Relaxed structures: V2MoGe6

In V2MoGe6, every V atom was replaced by Ti or W. Each began in the structure of V2MoGe6, and the atoms and the lattice relaxed within its symmetry.

V2MoGe6 (C222), relaxed in vdW-DF2 (VASP):
{"group": "C222", "cell": {"a": 5.035, "b": 8.733, "c": 6.793}, "sites": [["Ge", "4g", 0, 0.3306, 0], ["Ge", "8l", 0.2497, 0.415, 0.3363], ["Mo", "2a", 0, 0, 0], ["V", "4k", 0.25, 0.25, 0.6663]]}

V2MoGe6 (C222), relaxed in r2SCAN+D3(BJ) (our DFT code):
{"group": "C222", "cell": {"a": 4.773, "b": 8.267, "c": 6.564}, "sites": [["Ge", "4g", 0, 0.3329, 0], ["Ge", "8l", 0.246, 0.4163, 0.3365], ["Mo", "2a", 0, 0, 0], ["V", "4k", 0.25, 0.25, 0.6664]]}

V2MoGe6 (C222), relaxed in HSE06 (our DFT code):
{"group": "C222", "cell": {"a": 4.778, "b": 8.278, "c": 6.564}, "sites": [["Ge", "4g", 0, 0.3326, 0], ["Ge", "8l", 0.246, 0.4169, 0.3364], ["Mo", "2a", 0, 0, 0], ["V", "4k", 0.25, 0.25, 0.665]]}

Ti2MoGe6 (C222), relaxed in r2SCAN (our DFT code):
{"group": "C222", "cell": {"a": 4.891, "b": 8.488, "c": 6.709}, "sites": [["Ge", "4g", 0, 0.3311, 0], ["Ge", "8l", 0.2428, 0.4182, 0.3317], ["Mo", "2a", 0, 0, 0], ["Ti", "4k", 0.25, 0.25, 0.6659]]}

Ti2MoGe6 (C222), relaxed in PBEsol (our DFT code):
{"group": "C222", "cell": {"a": 4.858, "b": 8.423, "c": 6.686}, "sites": [["Ge", "4g", 0, 0.3311, 0], ["Ge", "8l", 0.244, 0.4177, 0.3322], ["Mo", "2a", 0, 0, 0], ["Ti", "4k", 0.25, 0.25, 0.6661]]}

Ti2MoGe6 (C222), relaxed in r2SCAN+D3(BJ) (our DFT code):
{"group": "C222", "cell": {"a": 4.858, "b": 8.429, "c": 6.677}, "sites": [["Ge", "4g", 0, 0.3313, 0], ["Ge", "8l", 0.2428, 0.4181, 0.3321], ["Mo", "2a", 0, 0, 0], ["Ti", "4k", 0.25, 0.25, 0.666]]}

Ti2MoGe6 (C222), relaxed in HSE06 (our DFT code):
{"group": "C222", "cell": {"a": 4.873, "b": 8.454, "c": 6.68}, "sites": [["Ge", "4g", 0, 0.331, 0], ["Ge", "8l", 0.2424, 0.4184, 0.3317], ["Mo", "2a", 0, 0, 0], ["Ti", "4k", 0.25, 0.25, 0.6658]]}

W2MoGe6 (C222), relaxed in r2SCAN (our DFT code):
{"group": "C222", "cell": {"a": 4.804, "b": 8.333, "c": 6.768}, "sites": [["Ge", "4g", 0, 0.3345, 0], ["Ge", "8l", 0.2498, 0.083, 0.3329], ["Mo", "2a", 0, 0, 0], ["W", "4k", 0.25, 0.25, 0.6668]]}

W2MoGe6 (C222), relaxed in vdW-DF2 (VASP):
{"group": "C222", "cell": {"a": 5.048, "b": 8.777, "c": 6.928}, "sites": [["Ge", "4g", 0, 0.3336, 0], ["Ge", "8l", 0.2481, 0.0839, 0.3333], ["Mo", "2a", 0, 0, 0], ["W", "4k", 0.25, 0.25, 0.6667]]}

W2MoGe6 (C222), relaxed in r2SCAN+D3(BJ) (our DFT code):
{"group": "C222", "cell": {"a": 4.776, "b": 8.282, "c": 6.747}, "sites": [["Ge", "4g", 0, 0.3346, 0], ["Ge", "8l", 0.2499, 0.0829, 0.3329], ["Mo", "2a", 0, 0, 0], ["W", "4k", 0.25, 0.25, 0.6668]]}

W2MoGe6 (C222), relaxed in HSE06 (our DFT code):
{"group": "C222", "cell": {"a": 4.784, "b": 8.298, "c": 6.756}, "sites": [["Ge", "4g", 0, 0.3349, 0], ["Ge", "8l", 0.2498, 0.0829, 0.3327], ["Mo", "2a", 0, 0, 0], ["W", "4k", 0.25, 0.25, 0.6669]]}

Ti2MoGe6 (C222), held on the lattice of V2MoGe6, relaxed in r2SCAN (our DFT code):
{"group": "C222", "cell": {"a": 4.805, "b": 8.323, "c": 6.593}, "sites": [["Ge", "4g", 0, 0.3316, 0], ["Ge", "8l", 0.2428, 0.418, 0.3326], ["Mo", "2a", 0, 0, 0], ["Ti", "4k", 0.25, 0.25, 0.6662]]}

Ti2MoGe6 (C222), held on the lattice of V2MoGe6, relaxed in PBEsol (our DFT code):
{"group": "C222", "cell": {"a": 4.777, "b": 8.275, "c": 6.577}, "sites": [["Ge", "4g", 0, 0.3315, 0], ["Ge", "8l", 0.2439, 0.4175, 0.333], ["Mo", "2a", 0, 0, 0], ["Ti", "4k", 0.25, 0.25, 0.6663]]}

Ti2MoGe6 (C222), held on the lattice of V2MoGe6, relaxed in r2SCAN+D3(BJ) (our DFT code):
{"group": "C222", "cell": {"a": 4.773, "b": 8.267, "c": 6.564}, "sites": [["Ge", "4g", 0, 0.3318, 0], ["Ge", "8l", 0.2429, 0.4179, 0.3329], ["Mo", "2a", 0, 0, 0], ["Ti", "4k", 0.25, 0.25, 0.6662]]}

Ti2MoGe6 (C222), held on the lattice of V2MoGe6, relaxed in HSE06 (our DFT code):
{"group": "C222", "cell": {"a": 4.778, "b": 8.279, "c": 6.564}, "sites": [["Ge", "4g", 0, 0.3315, 0], ["Ge", "8l", 0.2425, 0.4181, 0.3326], ["Mo", "2a", 0, 0, 0], ["Ti", "4k", 0.25, 0.25, 0.666]]}
